Magnetic moments of Gd3Fe11B4 (P6/mmm)

The starting structure is that of Ho3Co11B4 (P6/mmm), with Ho replaced by Gd, and Co replaced by Fe.

VASP relaxed the atoms and the lattice in PBE+U, with PBE PAW potentials (B, Fe_pv, Gd), a 520 eV cutoff, Gaussian smearing of 0.1 eV, U = 6 eV on Gd f and 6×6×3 k-points along the computed cell's own vectors. The spins are collinear and spin–orbit coupling is left out, so no moment has an orbital part. An atom's moment is the part within a sphere round it, so the atoms' moments needn't add up to the cell's. In a test, such moments on V to Ni lay typically 0.2 to 0.4 μB from measured ordered moments. In a test, a search of spin orders like the one below ended with antiparallel spins for three in four known antiferromagnets, and with parallel ones for seven in eight ferromagnets.

Computing times, on virtual CPUs of a shared Intel Xeon server
Method | k-points | Work | Runs | Total CPU time
PBE+U (VASP) | 6×6×3 | 1 cell of 18 atoms, relaxed | 6 | 16 h
A total includes any relaxation, mostly from another method's geometry, and further runs for band edges, spin states, other properties or references, whose cells and meshes can differ.

The PBE+U formation energy is against the pure elements, each relaxed by the same method, and has no fitted corrections. In a test on known compounds, such values lay typically 0.05 eV per atom from measured enthalpies, and over 0.18 in one case of ten. It doesn't show whether the crystal is stable against other compounds.

The crystal is hexagonal, P6/mmm (No. 191), with a = 5.086 Å, c = 10.084 Å. These and the sites are of the conventional cell, and the computed one has 18 atoms.

Element | Site | Position | Spin moment in PBE+U (μB)
B | 4h | 1/3, 2/3, 0.3491 | 0.10
Fe | 2c | 1/3, 2/3, 0 | −2.48
Fe | 3g | 0, 1/2, 1/2 | −1.43
Fe | 6i | 0, 1/2, 0.2000 | −1.89
Gd | 1a | 0, 0, 0 | 7.06
Gd | 2e | 0, 0, 0.3437 | 7.04

Property | Method and value
Net spin moment of the 18-atom cell | PBE+U gives 2.97 μB
Formation energy | PBE+U gives −0.245 eV/atom
Volume | PBE+U gives 12.55 Å³ per atom

In PBE+U the state given has antiparallel spins that don't cancel, and no gap or one of under 0.1 eV. Its spins started with sizes of 3 μB on Fe and 7 μB on Gd. The crystal was first relaxed from a start with the spin of Gd opposed to those of the 3d metals, and one other pattern of signs was then tried at that geometry. The first state is the one given. The other had parallel spins, with a net moment of 39.21 μB for this cell, and lay 51 meV per atom of Fe or Gd above it. An order that wasn't tried may lie lower. The relaxation kept the symmetry of the atoms and their starting spins. Any distortions of under 0.02 Å were then averaged out.